Zr2RuPd (Fm-3m)

This crystal was built from Hf2RuPd (Fm-3m) by replacing Hf by Zr.

r2SCAN: meta-GGA DFT (our DFT code), gave the structure
HSE06: hybrid DFT (our DFT code), relaxed for itself
PBEsol: plane-wave DFT (VASP), relaxed for itself
RPA@r2SCAN: random-phase approximation (VASP), at the r2SCAN geometry

Computing times, on virtual CPUs of a shared AMD EPYC server
Method | k-points | One run
r2SCAN (our DFT code) | 9×9×9 | 21 s on 1 CPU
r2SCAN (VASP) | 9×9×9 | not given
PBEsol (VASP) | 9×9×9 | not given
r2SCAN-L (VASP) | 9×9×9 | not given
MS2 (GPAW) | 9×9×9 | not given
HSE06 (our DFT code) | 7×7×7 | 32 s on 2 CPUs
RPA@r2SCAN (VASP) | n/a | not given
One run is the wall time to compute the 4-atom cell from scratch, at fixed geometry with those k-points, plus any analysis of its bands, orbitals and charges, which differs between methods. The RPA's time for a cell covers about twenty starts of its program, on the primitive cell and several k-meshes, which count as one run.

The RPA's numerical error is about 5 meV per atom in a crystal with a clear gap and 15 in one without, or at times three times that, so it doesn't resolve smaller differences. The Fermi velocity is from interpolated bands, which at times puts it 10 to 20% too low. HSE06 tends to make a metal's bands too wide and its moments too large, so a GGA is often nearer to measurement. The density of states is a broadened average over interpolated bands, and can be 20% or more from the value at the Fermi level itself.

data_Zr2RuPd
_symmetry_space_group_name_H-M 'Fm-3m'
_symmetry_Int_Tables_number 225
_cell_length_a 6.597
_cell_length_b 6.597
_cell_length_c 6.597
_cell_angle_alpha 90
_cell_angle_beta 90
_cell_angle_gamma 90
loop_
_atom_site_label
_atom_site_fract_x
_atom_site_fract_y
_atom_site_fract_z
Ru1 0 0 0
Pd1 0 0 0.5
Zr1 0.25 0.25 0.25

Property | r2SCAN | HSE06 | PBEsol | RPA@r2SCAN
Formation energy (eV/atom) | −0.626 | −0.722 | −0.587 | −0.608
Volume per atom (Å³) | 17.95 | 17.83 | 17.49 | n/a
Bulk modulus (GPa) | n/a | 171 | 175 | n/a
Density of states at E_F (states/eV per atom) | 0.77 | 0.61 | 0.83 | n/a
Shear modulus (GPa) | n/a | 39 | 34 | n/a
Debye temperature from elasticity (K) | n/a | 266 | 249 | n/a
Highest phonon at Γ (cm⁻¹) | 193 | 195 | 194 | n/a
Mean Fermi velocity (10⁵ m/s) | 4.5 | 5.8 | 4.6 | n/a

It has no band gap in r2SCAN. It has none in HSE06 either.

At 0 K, r2SCAN finds no imaginary vibration at the zone centre.